Relaxed structures: Ti3MoCo2

A uniaxial stress strained Ti3MoCo2 along [100]. Positive strain is tensile. Indices refer to the conventional cell of the ordered crystal (Fmm2). On the tetragonal axes of the simpler crystal in which Ti and Mo aren't told apart, [100] is of the type <001>. The atoms and the rest of the lattice relaxed, so that the only stress is the imposed one.

Ti3MoCo2 (Fmm2), +1% uniaxial strain along [100], relaxed in PBE (VASP):
{"group": "Fmm2", "cell": {"a": 5.001, "b": 8.568, "c": 8.085}, "sites": [["Co", "8b", 0.25, 0.25, 0.2497], ["Mo", "4a", 0, 0, 0.1632], ["Ti", "4a", 0, 0, 0.8411], ["Ti", "8c", 0, 0.1616, 0.4982]]}

Ti3MoCo2 (Fmm2), +2% uniaxial strain along [100], relaxed in PBE (VASP):
{"group": "Fmm2", "cell": {"a": 5.051, "b": 8.542, "c": 8.066}, "sites": [["Co", "8b", 0.25, 0.25, 0.2495], ["Mo", "4a", 0, 0, 0.1638], ["Ti", "4a", 0, 0, 0.8414], ["Ti", "8c", 0, 0.1622, 0.4979]]}

Ti3MoCo2 (Fmm2), +3% uniaxial strain along [100], relaxed in PBE (VASP) (doubtful):
{"group": "Fmm2", "cell": {"a": 5.1, "b": 8.522, "c": 8.044}, "sites": [["Co", "8b", 0.25, 0.25, 0.2493], ["Mo", "4a", 0, 0, 0.1644], ["Ti", "4a", 0, 0, 0.8417], ["Ti", "8c", 0, 0.1628, 0.4976]]}

Ti3MoCo2 (Fmm2), +3% uniaxial strain along [100], other dimensions held, relaxed in PBE (VASP):
{"group": "Fmm2", "cell": {"a": 5.1, "b": 8.593, "c": 8.108}, "sites": [["Co", "8b", 0.25, 0.25, 0.2493], ["Mo", "4a", 0, 0, 0.1648], ["Ti", "4a", 0, 0, 0.8417], ["Ti", "8c", 0, 0.163, 0.4975]]}
